Relaxed structures: CdZnSiO4

In CdZnSiO4, a fraction x of the Cd atoms was replaced by Mg. Every composition used one cell of 14 atoms with 2 of these sites, and the atoms and the lattice relaxed.

CdZnSiO4 (P2/m), relaxed in PBEsol (VASP):
{"group": "P2/m", "cell": {"a": 5.181, "b": 2.831, "c": 9.554, "beta": 91.71}, "sites": [["Cd", "2n", 0.4641, 0.5, 0.1829], ["O", "2m", 0.113, 0, 0.1783], ["O", "2m", 0.3105, 0, 0.6545], ["O", "2n", 0.2177, 0.5, 0.9651], ["O", "2n", 0.3061, 0.5, 0.4304], ["Si", "1a", 0, 0, 0], ["Si", "1g", 0.5, 0, 0.5], ["Zn", "2n", 0.0298, 0.5, 0.6793]]}

MgCdZn2Si2O8 (Pm), relaxed in r2SCAN (VASP):
{"group": "Pm", "cell": {"a": 5.066, "b": 2.818, "c": 9.301, "beta": 91.18}, "sites": [["Cd", "1b", 0.5412, 0.5, 0.8226], ["Mg", "1b", 0.445, 0.5, 0.1901], ["O", "1a", 0.1481, 0, 0.1845], ["O", "1a", 0.325, 0, 0.655], ["O", "1a", 0.6535, 0, 0.3204], ["O", "1a", 0.8909, 0, 0.8278], ["O", "1b", 0.2241, 0.5, 0.9734], ["O", "1b", 0.2939, 0.5, 0.4291], ["O", "1b", 0.7089, 0.5, 0.5511], ["O", "1b", 0.7816, 0.5, 0.0555], ["Si", "1a", 0.0052, 0, 0.0106], ["Si", "1a", 0.4954, 0, 0.49], ["Zn", "1b", 0.0355, 0.5, 0.6753], ["Zn", "1b", 0.9519, 0.5, 0.3146]]}

MgZnSiO4 (P2/m), relaxed in r2SCAN (VASP):
{"group": "P2/m", "cell": {"a": 4.96, "b": 2.794, "c": 9.068, "beta": 90.35}, "sites": [["Mg", "2n", 0.4568, 0.5, 0.1879], ["O", "2m", 0.1647, 0, 0.1736], ["O", "2m", 0.3427, 0, 0.6756], ["O", "2n", 0.218, 0.5, 0.9437], ["O", "2n", 0.2876, 0.5, 0.441], ["Si", "1a", 0, 0, 0], ["Si", "1g", 0.5, 0, 0.5], ["Zn", "2n", 0.0408, 0.5, 0.6862]]}

MgZnSiO4 (P2/m), relaxed in mBEEF (VASP):
{"group": "P2/m", "cell": {"a": 4.992, "b": 2.795, "c": 9.139, "beta": 90.25}, "sites": [["Mg", "2n", 0.4741, 0.5, 0.1987], ["O", "2m", 0.1925, 0, 0.1636], ["O", "2m", 0.3222, 0, 0.6679], ["O", "2n", 0.2016, 0.5, 0.9305], ["O", "2n", 0.3011, 0.5, 0.431], ["Si", "1a", 0, 0, 0], ["Si", "1g", 0.5, 0, 0.5], ["Zn", "2n", 0.0244, 0.5, 0.6968]]}
